Crystal record: SnB2O3H2 (P31m)

This crystal was derived from SnB2O3F2 (P31m) by replacing F by H.

How was it computed?
Structure relaxed by r2SCAN+rVV10 in our DFT code. Also run on that structure: the hybrid HSE06 (VASP). Relaxed separately: rVV10 (our DFT code).

Computing times, on virtual CPUs of a shared Intel Xeon server
Method | k-points | One run
r2SCAN+rVV10 (our DFT code) | 6×6×5 | 25 s on 1 CPU
rVV10 (our DFT code) | 6×6×5 | 24 s on 1 CPU
SCAN+rVV10 (VASP) | 6×6×5 | not given
r2SCAN (our DFT code) | 6×6×5 | 17 s on 1 CPU
RS-DDH+SOC (our DFT code) | 4×4×3 | 3 min on 1 CPU
HSE06 (VASP) | 4×4×4 | not given
RPA@r2SCAN (VASP) | n/a | not given
One run is the wall time to compute the 8-atom cell from scratch, at fixed geometry with those k-points, plus any analysis of its bands, orbitals and charges, which differs between methods. One run of RS-DDH+SOC (our DFT code) leaves out the run for its permittivity. Semilocal runs correct the energies, forces and stresses of HSE06 (VASP) for a coarse k-mesh, and a single run's time leaves them out. The RPA's time for a cell covers about twenty starts of its program, on the primitive cell and several k-meshes, which count as one run.

The HSE06 k-mesh is coarse, which can put its gap about 0.05 eV off.

What does the calculation predict?
Property | Method and value
Band gap (eV) | r2SCAN+rVV10 gives 2.96, HSE06 gives 3.57, rVV10 gives 2.66
Formation energy (eV/atom) | r2SCAN+rVV10 gives −1.514, rVV10 gives −1.492
Volume per atom (Å³) | r2SCAN+rVV10 gives 9.69, rVV10 gives 10.09
Bulk modulus (GPa) | rVV10 gives 55
Harmonic-mean electron mass (m_e) | r2SCAN+rVV10 gives 1.239, HSE06 gives 1.229, rVV10 gives 1.283
Harmonic-mean hole mass (m_e) | r2SCAN+rVV10 gives 0.52, HSE06 gives 0.50, rVV10 gives 0.56

In r2SCAN+rVV10 the gap is indirect; the valence edge is mainly Sn s and O p; the conduction edge is mainly Sn p.

What is known of its stability?
At 0 K, r2SCAN+rVV10 finds no imaginary vibration at the zone centre. The RPA's numerical error is about 5 meV per atom in a crystal with a clear gap and 15 in one without, or at times three times that, so it doesn't resolve smaller differences. In RPA@r2SCAN (VASP), at the r2SCAN+rVV10 geometry, this crystal's formation energy from the elements is −1.502 eV/atom.

Where are the atoms?
The crystal is trigonal (P31m). Its primitive cell in POSCAR format:
SnB2O3H2
1.0
4.4553 0 0
-2.2276 3.8584 0
0 0 4.508
B O H Sn
2 3 2 1
Direct
0.3333 0.6667 0.4411
0.6667 0.3333 0.4411
0.3881 0 0.3252
0 0.3881 0.3252
0.6119 0.6119 0.3252
0.3333 0.6667 0.7152
0.6667 0.3333 0.7152
0 0 0.0199

Sn has 3 O at 2.21 Å; B has 1 H at 1.24 and 3 O at 1.48 Å.